Relaxed structures: In4GaTe3Se2

One point defect at a time was put into In4GaTe3Se2: Ga-on-Se antisite; Ga-on-In antisite (site 1 of 2). The perfect cell has 30 atoms. Its lattice was held, and the atoms relaxed.

In4GaTe3Se2 (C2/m), relaxed in r2SCAN:
{"group": "C2/m", "cell": {"a": 7.355, "b": 4.246, "c": 17.61, "beta": 98.0}, "sites": [["Ga", "2d", 0, 0.5, 0.5], ["In", "4i", 0.0987, 0, 0.2982], ["In", "4i", 0.2033, 0.5, 0.1073], ["Se", "4i", 0.099, 0.5, 0.797], ["Te", "2a", 0, 0, 0], ["Te", "4i", 0.1998, 0, 0.5982]]}

In4GaTe3Se2 (C2/m), relaxed in PBEsol:
{"group": "C2/m", "cell": {"a": 7.257, "b": 4.19, "c": 17.492, "beta": 97.95}, "sites": [["Ga", "2d", 0, 0.5, 0.5], ["In", "4i", 0.0988, 0, 0.2976], ["In", "4i", 0.2028, 0.5, 0.1077], ["Se", "4i", 0.0992, 0.5, 0.7968], ["Te", "2a", 0, 0, 0], ["Te", "4i", 0.1984, 0, 0.5954]]}

A neutral Ga-on-Se antisite in In4GaTe3Se2 (C2/m), 30-atom cell, relaxed in r2SCAN:
30
Lattice="0 -7.355 0 6.3696 -3.6775 0 2.1232 1.2258 17.4388" pbc="T T T"
Te 4.159 -7.405 0.016
Te 0.002 -7.253 0.014
Te 2.213 -3.727 0.014
In 6.371 -6.128 1.808
In 2.124 -6.125 1.87
In 4.251 -2.453 1.87
Se 6.372 -8.612 3.516
Se 4.221 -4.885 3.516
Se 2.146 -1.213 3.517
In 4.238 -7.36 5.2
In 2.124 -3.68 5.198
In 6.368 -3.675 5.198
Te 2.118 -6.128 6.996
Te 6.368 -6.13 6.986
Te 4.245 -2.457 6.996
Ga 6.367 -8.585 8.735
Ga 4.242 -4.903 8.735
Ga 2.117 -1.23 8.783
Te 4.351 -7.295 10.403
Te 2.122 -3.799 10.404
Te 6.264 -3.617 10.404
In 2.123 -6.215 12.33
In 6.443 -6.087 12.326
In 4.172 -2.41 12.33
Se 6.376 -8.582 13.95
Se 4.248 -4.897 13.95
Ga 2.124 -1.225 13.918
In 4.178 -7.394 15.48
In 6.447 -3.715 15.48
In 2.13 -3.592 15.48

A neutral Ga-on-Se antisite in In4GaTe3Se2 (C2/m), 30-atom cell, relaxed in PBEsol:
30
Lattice="0 -7.2572 0 6.2849 -3.6286 0 2.095 1.2095 17.3243" pbc="T T T"
In 6.289 -6.045 1.795
In 2.096 -6.047 1.868
In 4.191 -2.419 1.868
Se 6.288 -8.476 3.493
Se 4.183 -4.831 3.493
Se 2.1 -1.207 3.498
In 4.188 -7.258 5.155
In 2.095 -3.634 5.154
In 6.28 -3.626 5.154
Te 2.09 -6.052 7.008
Te 6.289 -6.045 7.002
Te 4.183 -2.421 7.008
Ga 6.284 -8.469 8.658
Ga 4.187 -4.838 8.658
Ga 2.09 -1.212 8.732
Te 4.274 -7.209 10.322
Te 2.094 -3.728 10.328
Te 6.198 -3.58 10.328
In 2.094 -6.123 12.249
In 6.349 -6.011 12.246
In 4.124 -2.382 12.249
Se 6.288 -8.467 13.838
Se 4.191 -4.835 13.838
Ga 2.097 -1.208 13.814
In 4.122 -7.296 15.385
In 6.36 -3.667 15.383
In 2.099 -3.545 15.383
Te 6.21 -6.091 17.316
Te 2.095 -5.957 17.313
Te 4.268 -2.465 17.313

A neutral Ga-on-In antisite (site 1 of 2) in In4GaTe3Se2 (C2/m), 30-atom cell, relaxed in r2SCAN:
30
Lattice="0 -7.355 0 6.3696 -3.6775 0 2.1232 1.2258 17.4388" pbc="T T T"
Te 0.024 -7.341 0.01
Te 4.224 -7.339 0.013
Te 2.126 -3.705 0.013
Ga 2.115 -6.134 1.823
In 6.364 -6.131 1.871
In 4.242 -2.456 1.871
Se 6.335 -8.559 3.574
Se 4.278 -4.885 3.581
Se 2.124 -1.267 3.574
In 4.254 -7.359 5.162
In 2.123 -3.669 5.162
In 6.364 -3.681 5.163
Te 2.123 -6.129 6.997
Te 6.375 -6.13 6.999
Te 4.249 -2.447 6.999
Ga 6.375 -8.582 8.715
Ga 4.248 -4.902 8.704
Ga 2.125 -1.221 8.715
Te 4.245 -7.353 10.415
Te 2.124 -3.68 10.415
Te 6.367 -3.679 10.413
In 2.125 -6.128 12.248
In 6.36 -6.127 12.248
In 4.244 -2.461 12.248
Se 6.367 -8.583 13.895
Se 4.248 -4.902 13.9
Se 2.12 -1.227 13.895
In 4.253 -7.376 15.603
In 2.108 -3.661 15.603
In 6.394 -3.664 15.599

A neutral Ga-on-In antisite (site 1 of 2) in In4GaTe3Se2 (C2/m), 30-atom cell, relaxed in PBEsol:
30
Lattice="0 -7.2572 0 6.2849 -3.6286 0 2.095 1.2095 17.3243" pbc="T T T"
Te 0.039 -7.234 0.03
Te 4.154 -7.235 0.032
Te 2.097 -3.671 0.032
Ga 2.093 -6.049 1.86
In 6.282 -6.047 1.858
In 4.189 -2.422 1.858
Se 6.283 -8.462 3.51
Se 4.191 -4.837 3.517
Se 2.098 -1.214 3.51
In 4.2 -7.264 5.112
In 2.094 -3.616 5.112
In 6.276 -3.634 5.113
Te 2.093 -6.049 6.994
Te 6.287 -6.048 6.994
Te 4.191 -2.417 6.994
Ga 4.188 -4.839 8.646
Ga 6.29 -8.468 8.651
Ga 2.096 -1.205 8.651
Te 4.192 -7.26 10.31
Te 2.094 -3.625 10.31
Te 6.284 -3.629 10.308
In 2.101 -6.044 12.178
In 6.272 -6.044 12.181
In 4.187 -2.432 12.181
Se 6.281 -8.468 13.811
Se 4.19 -4.838 13.821
Se 2.092 -1.212 13.811
In 4.193 -7.287 15.499
In 2.071 -3.611 15.499
In 6.316 -3.611 15.497
